Crystal record: C6H9BI3P (Pna21)

C6H9BI3P was derived from C6H9BCl3P (Pna21) by replacing Cl by I.

How was it computed?
The geometry is from r2SCAN+D3(BJ) (our DFT code, 500 eV cutoff) under symmetry constraints. Values from the hybrid HSE06+D3(BJ) (our DFT code) follow a separate relaxation.

Computing times, on virtual CPUs of a shared AMD EPYC server
Method | k-points | One run
r2SCAN+D3(BJ) (our DFT code) | 2×4×2 | 1.7 min on 4 CPUs
HISS (our DFT code) | 2×3×2 | 4.5 min on 8 CPUs
HSE06+D3(BJ) (our DFT code) | 2×3×2 | 2.5 min on 8 CPUs
One run is the wall time to compute the 80-atom cell from scratch, at fixed geometry with those k-points, plus any analysis of its bands, orbitals and charges, which differs between methods. Semilocal runs correct the energies, forces and stresses of HISS (our DFT code) and HSE06+D3(BJ) (our DFT code) for a coarse k-mesh, and a single run's time leaves them out.

Spin-orbit coupling is left out of the properties listed below, though the crystal holds I. The formation energy's elemental references include diamond-cubic C, the I2 molecule and orthorhombic P. HSE06+D3(BJ) (our DFT code): In tests on layered crystals, this functional made a layer's own lattice about 1% too small, and put the layers about 3% too close. The HSE06+D3(BJ) k-mesh is coarse, which can put its gap about 0.05 eV off.

Where are the atoms?
data_C6H9BI3P
_symmetry_space_group_name_H-M 'Pna21'
_symmetry_Int_Tables_number 33
_cell_length_a 13.922
_cell_length_b 6.956
_cell_length_c 13.178
_cell_angle_alpha 90
_cell_angle_beta 90
_cell_angle_gamma 90
loop_
_atom_site_label
_atom_site_fract_x
_atom_site_fract_y
_atom_site_fract_z
H1 0.1729 0.9106 0.2279
H2 0.0057 0.8736 0.4999
H3 0.0102 0.556 0.4211
H4 0.1595 0.4712 0.7754
H5 0.1123 0.9495 0.4262
H6 0.2887 0.2953 0.4953
H7 0.1539 0.2386 0.8425
H8 0.1894 0.4657 0.5186
H9 0.2805 0.3596 0.3127
B1 0.0874 0.4757 0.1929
C1 0.2137 0.8073 0.2722
C2 0.0626 0.6654 0.4016
C3 0.2328 0.4315 0.3657
C4 0.1954 0.3399 0.7981
C5 0.0605 0.8385 0.4445
C6 0.2371 0.3966 0.4649
P1 0.1499 0.5959 0.309
I1 0.0006 0.7033 0.1158
I2 0.203 0.3627 0.0905
I3 0.4972 0.2658 0.2532

What does the calculation predict?
Band gap (eV): r2SCAN+D3(BJ) gives 3.50, HSE06+D3(BJ) gives 4.26
Formation energy (eV/atom): r2SCAN+D3(BJ) gives −0.108, HSE06+D3(BJ) gives −0.100
Volume per atom (Å³): r2SCAN+D3(BJ) gives 15.95, HSE06+D3(BJ) gives 15.47
Harmonic-mean electron mass (m_e): r2SCAN+D3(BJ) gives 1.541, HSE06+D3(BJ) gives 1.247

In r2SCAN+D3(BJ) the valence edge is mainly I p; the conduction edge is mainly C p. Local-orbital LDA in the program SIESTA has no result, as its relaxation didn't settle in 14 steps. r2SCAN+D4 in our DFT code has no result, as its relaxation didn't settle in 14 steps.

What is known of its stability?
At 0 K, r2SCAN+D3(BJ) finds almost no stiffness against one strain.